Relaxed structures: MnCo4

Films of MnCo4 with (110) faces were cut to different thicknesses. Each has the bulk's composition, and bare surfaces. Indices refer to the conventional cell of the ordered crystal (I4/m). On the cubic axes of the simpler crystal in which Mn and Co aren't told apart, (110) is of the type {210}. The in-plane lattice was held at the bulk's, and all atoms relaxed.

MnCo4 (I4/m), spin-polarized, relaxed in r2SCAN:
{"group": "I4/m", "cell": {"a": 5.55, "c": 3.717}, "sites": [["Co", "8h", 0.0923, 0.6965, 0.5], ["Mn", "2a", 0, 0, 0]]}

MnCo4 (I4/m), spin-polarized, relaxed in r2SCAN+rVV10:
{"group": "I4/m", "cell": {"a": 5.528, "c": 3.703}, "sites": [["Co", "8h", 0.0922, 0.6967, 0.5], ["Mn", "2a", 0, 0, 0]]}

The (110) surface of MnCo4 (I4/m), 3.9 Å film, spin-polarized, relaxed in r2SCAN:
5
Lattice="3.7181 0 0 -1.859 3.9238 0 0 0 16.0883" pbc="T T F"
Co 0 0.991 6.727
Co 1.859 2.461 7.131
Mn 1.859 0 8.044
Co 0 1.462 8.957
Co 1.859 2.933 9.361

The (110) surface of MnCo4 (I4/m), 3.9 Å film, spin-polarized, relaxed in PBEsol:
5
Lattice="3.4361 0 0 -1.7181 3.8676 0 0 0 16.0883" pbc="T T F"
Co 0 0.884 6.608
Co 1.718 2.354 7.187
Mn 1.718 0 8.044
Co 0 1.513 8.901
Co 1.718 2.983 9.48

The (110) surface of MnCo4 (I4/m), 3.9 Å film, spin-polarized, relaxed in r2SCAN+rVV10:
5
Lattice="3.7032 0 0 -1.8516 3.9088 0 0 0 16.0883" pbc="T T F"
Co 0 0.989 6.721
Co 1.852 2.453 7.135
Mn 1.852 0 8.044
Co 0 1.456 8.954
Co 1.852 2.92 9.367

The (110) surface of MnCo4 (I4/m), 7.7 Å film, spin-polarized, relaxed in r2SCAN:
10
Lattice="3.7181 0 0 -1.859 3.9238 0 0 0 19.9558" pbc="T T F"
Co 0 1.055 6.626
Co 1.859 2.491 7.147
Mn 1.859 0.013 7.952
Co 0 1.532 8.867
Co 1.859 3.095 9.559
Co 1.859 0.829 10.397
Co 0 2.392 11.089
Mn 1.859 3.911 12.004
Co 1.859 1.432 12.809
Co 0 2.869 13.33

The (110) surface of MnCo4 (I4/m), 7.7 Å film, spin-polarized, relaxed in PBEsol:
10
Lattice="3.4361 0 0 -1.7181 3.8676 0 0 0 19.9558" pbc="T T F"
Co 0 0.847 6.559
Co 1.718 2.359 7.172
Mn 0 3.864 7.97
Co 0 1.549 8.82
Co 1.718 3.071 9.568
Co 1.718 0.796 10.388
Co 0 2.319 11.136
Mn 0 0.003 11.986
Co 1.718 1.508 12.784
Co 0 3.021 13.397

The (110) surface of MnCo4 (I4/m), 7.7 Å film, spin-polarized, relaxed in r2SCAN+rVV10:
10
Lattice="3.7032 0 0 -1.8516 3.9088 0 0 0 19.9558" pbc="T T F"
Co 0 1.049 6.629
Co 1.852 2.483 7.153
Mn 1.852 0.014 7.96
Co 0 1.528 8.869
Co 1.852 3.083 9.559
Co 1.852 0.826 10.397
Co 0 2.381 11.087
Mn 1.852 3.894 11.996
Co 1.852 1.425 12.803
Co 0 2.859 13.327

The (110) surface of MnCo4 (I4/m), 11.6 Å film, spin-polarized, relaxed in r2SCAN:
15
Lattice="3.7181 0 0 -1.859 3.9238 0 0 0 23.8233" pbc="T T F"
Co 0 1.048 6.608
Co 1.859 2.483 7.133
Mn 1.859 0.009 7.932
Co 0 1.533 8.851
Co 1.859 3.08 9.536
Co 1.859 0.815 10.359
Co 0 2.373 11.094
Mn 0 0 11.912
Co 1.859 1.551 12.729
Co 0 3.108 13.464
Co 0 0.843 14.287
Co 1.859 2.391 14.972
Mn 0 3.914 15.891
Co 0 1.441 16.691
Co 1.859 2.876 17.216

The (110) surface of MnCo4 (I4/m), 11.6 Å film, spin-polarized, relaxed in PBEsol (doubtful):
15
Lattice="3.4361 0 0 -1.7181 3.8676 0 0 0 23.8233" pbc="T T F"
Co 0 0.818 6.582
Co 1.718 2.347 7.2
Mn 0 3.863 8.007
Co 0 1.561 8.818
Co 1.718 3.08 9.579
Co 1.718 0.774 10.359
Co 0 2.322 11.126
Mn 0 0 11.912
Co 1.718 1.546 12.697
Co 0 3.094 13.464
Co 0 0.787 14.244
Co 1.718 2.307 15.005
Mn 1.718 0.005 15.816
Co 0 1.521 16.624
Co 1.718 3.049 17.242

The (110) surface of MnCo4 (I4/m), 11.6 Å film, spin-polarized, relaxed in r2SCAN+rVV10:
15
Lattice="3.7032 0 0 -1.8516 3.9088 0 0 0 23.8233" pbc="T T F"
Co 0 1.043 6.618
Co 1.852 2.475 7.146
Mn 1.852 0.009 7.946
Co 0 1.525 8.86
Co 1.852 3.066 9.544
Co 1.852 0.809 10.367
Co 0 2.362 11.097
Mn 0 0 11.912
Co 1.852 1.547 12.726
Co 0 3.1 13.456
Co 0 0.843 14.279
Co 1.852 2.384 14.963
Mn 0 3.9 15.878
Co 0 1.434 16.677
Co 1.852 2.865 17.206
